Relaxed structures: ZnSe

A uniaxial stress strained ZnSe along [111]. Positive strain is tensile. The atoms and the rest of the lattice relaxed, so that the only stress is the imposed one.

ZnSe (F-43m), relaxed in GAM (VASP):
{"group": "F-43m", "cell": {"a": 5.836}, "sites": [["Se", "4d", 0.25, 0.25, 0.75], ["Zn", "4a", 0, 0, 0]]}

ZnSe (F-43m), relaxed in PBEsol+U (Quantum ESPRESSO):
{"group": "F-43m", "cell": {"a": 5.651}, "sites": [["Se", "4c", 0.25, 0.25, 0.25], ["Zn", "4a", 0, 0, 0]]}

ZnSe (F-43m), -3% uniaxial strain along [111], relaxed in r2SCAN (VASP):
{"group": "R3m", "cell": {"a": 4.036, "c": 9.518}, "sites": [["Se", "3a", 0, 0, 0.7476], ["Zn", "3a", 0, 0, 0.0024]]}

ZnSe (F-43m), -3% uniaxial strain along [111], relaxed in PBEsol (VASP):
{"group": "R3m", "cell": {"a": 4.019, "c": 9.472}, "sites": [["Se", "3a", 0, 0, 0.7475], ["Zn", "3a", 0, 0, 0.0025]]}

ZnSe (F-43m), -3% uniaxial strain along [111], relaxed in GAM (VASP):
{"group": "R3m", "cell": {"a": 4.154, "c": 9.806}, "sites": [["Se", "3a", 0, 0, 0.7483], ["Zn", "3a", 0, 0, 0.0017]]}

ZnSe (F-43m), -3% uniaxial strain along [111], relaxed in PBEsol+U (Quantum ESPRESSO):
{"group": "R3m", "cell": {"a": 4.027, "c": 9.494}, "sites": [["Se", "3a", 0, 0, 0.7475], ["Zn", "3a", 0, 0, 0.0025]]}

ZnSe (F-43m), -1.5% uniaxial strain along [111], relaxed in r2SCAN (VASP):
{"group": "R3m", "cell": {"a": 4.02, "c": 9.665}, "sites": [["Se", "3a", 0, 0, 0.7489], ["Zn", "3a", 0, 0, 0.0011]]}

ZnSe (F-43m), -1.5% uniaxial strain along [111], relaxed in PBEsol (VASP):
{"group": "R3m", "cell": {"a": 4.002, "c": 9.619}, "sites": [["Se", "3a", 0, 0, 0.7488], ["Zn", "3a", 0, 0, 0.0012]]}

ZnSe (F-43m), -1.5% uniaxial strain along [111], relaxed in GAM (VASP):
{"group": "R3m", "cell": {"a": 4.14, "c": 9.957}, "sites": [["Se", "3a", 0, 0, 0.7492], ["Zn", "3a", 0, 0, 0.0008]]}

ZnSe (F-43m), -1.5% uniaxial strain along [111], relaxed in PBEsol+U (Quantum ESPRESSO):
{"group": "R3m", "cell": {"a": 4.011, "c": 9.641}, "sites": [["Se", "3a", 0, 0, 0.7488], ["Zn", "3a", 0, 0, 0.0012]]}

ZnSe (F-43m), +1.5% uniaxial strain along [111], relaxed in r2SCAN (VASP):
{"group": "R3m", "cell": {"a": 3.991, "c": 9.959}, "sites": [["Se", "3a", 0, 0, 0.249], ["Zn", "3a", 0, 0, 0.001]]}

ZnSe (F-43m), +1.5% uniaxial strain along [111], relaxed in PBEsol (VASP):
{"group": "R3m", "cell": {"a": 3.972, "c": 9.912}, "sites": [["Se", "3a", 0, 0, 0.751], ["Zn", "3a", 0, 0, 0.999]]}

ZnSe (F-43m), +1.5% uniaxial strain along [111], relaxed in GAM (VASP):
{"group": "R3m", "cell": {"a": 4.115, "c": 10.26}, "sites": [["Se", "3a", 0, 0, 0.7506], ["Zn", "3a", 0, 0, 0.9994]]}

ZnSe (F-43m), +1.5% uniaxial strain along [111], relaxed in PBEsol+U (Quantum ESPRESSO):
{"group": "R3m", "cell": {"a": 3.981, "c": 9.934}, "sites": [["Se", "3a", 0, 0, 0.751], ["Zn", "3a", 0, 0, 0.999]]}

ZnSe (F-43m), +3% uniaxial strain along [111], relaxed in r2SCAN (VASP):
{"group": "R3m", "cell": {"a": 3.979, "c": 10.107}, "sites": [["Se", "3a", 0, 0, 0.2482], ["Zn", "3a", 0, 0, 0.0018]]}

ZnSe (F-43m), +3% uniaxial strain along [111], relaxed in PBEsol (VASP):
{"group": "R3m", "cell": {"a": 3.959, "c": 10.058}, "sites": [["Se", "3a", 0, 0, 0.7519], ["Zn", "3a", 0, 0, 0.9981]]}

ZnSe (F-43m), +3% uniaxial strain along [111], relaxed in GAM (VASP):
{"group": "R3m", "cell": {"a": 4.105, "c": 10.412}, "sites": [["Se", "3a", 0, 0, 0.249], ["Zn", "3a", 0, 0, 0.001]]}

ZnSe (F-43m), +3% uniaxial strain along [111], relaxed in PBEsol+U (Quantum ESPRESSO):
{"group": "R3m", "cell": {"a": 3.967, "c": 10.081}, "sites": [["Se", "3a", 0, 0, 0.248], ["Zn", "3a", 0, 0, 0.002]]}

ZnSe (F-43m), +3% uniaxial strain along [111], other dimensions held, relaxed in r2SCAN (VASP):
{"group": "R3m", "cell": {"a": 4.006, "c": 10.107}, "sites": [["Se", "3a", 0, 0, 0.2486], ["Zn", "3a", 0, 0, 0.0014]]}

ZnSe (F-43m), +3% uniaxial strain along [111], other dimensions held, relaxed in PBEsol (VASP):
{"group": "R3m", "cell": {"a": 3.987, "c": 10.058}, "sites": [["Se", "3a", 0, 0, 0.2485], ["Zn", "3a", 0, 0, 0.0015]]}

ZnSe (F-43m), +3% uniaxial strain along [111], other dimensions held, relaxed in GAM (VASP):
{"group": "R3m", "cell": {"a": 4.127, "c": 10.412}, "sites": [["Se", "3a", 0, 0, 0.2493], ["Zn", "3a", 0, 0, 0.0007]]}

ZnSe (F-43m), +3% uniaxial strain along [111], other dimensions held, relaxed in PBEsol+U (Quantum ESPRESSO):
{"group": "R3m", "cell": {"a": 3.996, "c": 10.081}, "sites": [["Se", "3a", 0, 0, 0.2485], ["Zn", "3a", 0, 0, 0.0015]]}
